Orthorhombic Fe2CoCu from first principles

Fe2CoCu was derived from Fe2CoNi (Cmmm; itself made from Ni by substitution) by replacing Ni by Cu.

How was it computed?
Quantum ESPRESSO relaxed the cell in PBEsol, with GBRV 1.5 ultrasoft PBEsol pseudopotentials, cutoffs of 45 Ry for the orbitals and 360 Ry for the density, and Gaussian smearing of 0.1 eV. A copy was also relaxed with the machine-learned potential MACE-MPA-0 and PBE (VASP).

Computing times, on virtual CPUs of a shared server
Method | k-points | One run
PBEsol (Quantum ESPRESSO) | 9×9×15 | 2.2 min on 8 CPUs
PBE (VASP) | 9×9×15 | not given
TPSS (VASP) | 9×9×15 | not given
MACE-MPA-0 | n/a | 1.3 s on 1 CPU
One run is the wall time to compute the 4-atom cell from scratch, at fixed geometry with those k-points, plus any analysis of its bands, orbitals and charges, which differs between methods.

Bulk Fe2CoCu was computed with parallel spins. At its relaxed geometry under PBEsol, one antiparallel start ends about 175 meV per magnetic atom higher, and no other order was tried.

What does the calculation predict?
Property | Method and value
Formation energy (eV/atom) | PBEsol gives 0.088, MACE-MPA-0 gives 0.086, PBE gives 0.081
Spin moment per atom (μB) | PBEsol gives 1.65, PBE gives 1.67
Volume per atom (Å³) | PBEsol gives 11.01, MACE-MPA-0 gives 11.69, PBE gives 11.57
Bulk modulus (GPa) | MACE-MPA-0 gives 161

It has no band gap in PBEsol, and the states at the Fermi level are mainly Fe d and Co d.

What is known of its stability?
At 0 K, MACE-MPA-0 finds no imaginary vibration in a supercell of 64 atoms. In PBEsol it is unstable against its elements.

Where are the atoms?
data_Fe2CoCu
_symmetry_space_group_name_H-M 'Cmmm'
_symmetry_Int_Tables_number 65
_cell_length_a 4.988
_cell_length_b 7.019
_cell_length_c 2.515
_cell_angle_alpha 90
_cell_angle_beta 90
_cell_angle_gamma 90
loop_
_atom_site_label
_atom_site_fract_x
_atom_site_fract_y
_atom_site_fract_z
Fe1 0.25 0.25 0.5
Co1 0 0.5 0
Cu1 0 0 0